Relaxed structures: ZnSiN2

In ZnSiN2, every Zn atom was replaced by Mg or Cd. Each began in the structure of ZnSiN2, and the atoms and the lattice relaxed within its symmetry.

ZnSiN2 (P-6m2), unstable to distortion according to a learned potential, relaxed in r2SCAN (our DFT code):
{"group": "P-6m2", "cell": {"a": 3.31, "c": 4.21}, "sites": [["N", "1a", 0, 0, 0], ["N", "1d", "1/3", "2/3", 0.5], ["Si", "1b", 0, 0, 0.5], ["Zn", "1c", "1/3", "2/3", 0]]}

ZnSiN2 (P-6m2), unstable to distortion according to a learned potential, relaxed in r2SCAN+D3(BJ) (our DFT code):
{"group": "P-6m2", "cell": {"a": 3.301, "c": 4.187}, "sites": [["N", "1a", 0, 0, 0], ["N", "1d", "1/3", "2/3", 0.5], ["Si", "1b", 0, 0, 0.5], ["Zn", "1c", "1/3", "2/3", 0]]}

MgSiN2 (P-6m2), unstable to distortion according to a learned potential, relaxed in r2SCAN (our DFT code):
{"group": "P-6m2", "cell": {"a": 3.374, "c": 3.951}, "sites": [["Mg", "1c", "1/3", "2/3", 0], ["N", "1a", 0, 0, 0], ["N", "1d", "1/3", "2/3", 0.5], ["Si", "1b", 0, 0, 0.5]]}

MgSiN2 (P-6m2), unstable to distortion according to a learned potential, relaxed in r2SCAN+D3(BJ) (our DFT code):
{"group": "P-6m2", "cell": {"a": 3.358, "c": 3.938}, "sites": [["Mg", "1c", "1/3", "2/3", 0], ["N", "1a", 0, 0, 0], ["N", "1d", "1/3", "2/3", 0.5], ["Si", "1b", 0, 0, 0.5]]}

CdSiN2 (P-6m2), unstable to distortion according to a learned potential, relaxed in r2SCAN (our DFT code):
{"group": "P-6m2", "cell": {"a": 3.668, "c": 4.37}, "sites": [["Cd", "1c", "1/3", "2/3", 0], ["N", "1a", 0, 0, 0], ["N", "1d", "1/3", "2/3", 0.5], ["Si", "1b", 0, 0, 0.5]]}

CdSiN2 (P-6m2), unstable to distortion according to a learned potential, relaxed in PBEsol (Quantum ESPRESSO):
{"group": "P-6m2", "cell": {"a": 3.67, "c": 4.353}, "sites": [["Cd", "1c", "1/3", "2/3", 0], ["N", "1a", 0, 0, 0], ["N", "1d", "1/3", "2/3", 0.5], ["Si", "1b", 0, 0, 0.5]]}

CdSiN2 (P-6m2), unstable to distortion according to a learned potential, relaxed in r2SCAN+D3(BJ) (our DFT code):
{"group": "P-6m2", "cell": {"a": 3.654, "c": 4.354}, "sites": [["Cd", "1c", "1/3", "2/3", 0], ["N", "1a", 0, 0, 0], ["N", "1d", "1/3", "2/3", 0.5], ["Si", "1b", 0, 0, 0.5]]}

CdSiN2 (P-6m2), held on the lattice of ZnSiN2, relaxed in r2SCAN (our DFT code):
{"group": "P-6m2", "cell": {"a": 3.31, "c": 4.21}, "sites": [["Cd", "1c", "1/3", "2/3", 0], ["N", "1a", 0, 0, 0], ["N", "1d", "1/3", "2/3", 0.5], ["Si", "1b", 0, 0, 0.5]]}

CdSiN2 (P-6m2), held on the lattice of ZnSiN2, relaxed in PBEsol (Quantum ESPRESSO):
{"group": "P-6m2", "cell": {"a": 3.317, "c": 4.206}, "sites": [["Cd", "1c", "1/3", "2/3", 0], ["N", "1a", 0, 0, 0], ["N", "1d", "1/3", "2/3", 0.5], ["Si", "1b", 0, 0, 0.5]]}

CdSiN2 (P-6m2), held on the lattice of ZnSiN2, relaxed in r2SCAN+D3(BJ) (our DFT code):
{"group": "P-6m2", "cell": {"a": 3.301, "c": 4.187}, "sites": [["Cd", "1c", "1/3", "2/3", 0], ["N", "1a", 0, 0, 0], ["N", "1d", "1/3", "2/3", 0.5], ["Si", "1b", 0, 0, 0.5]]}
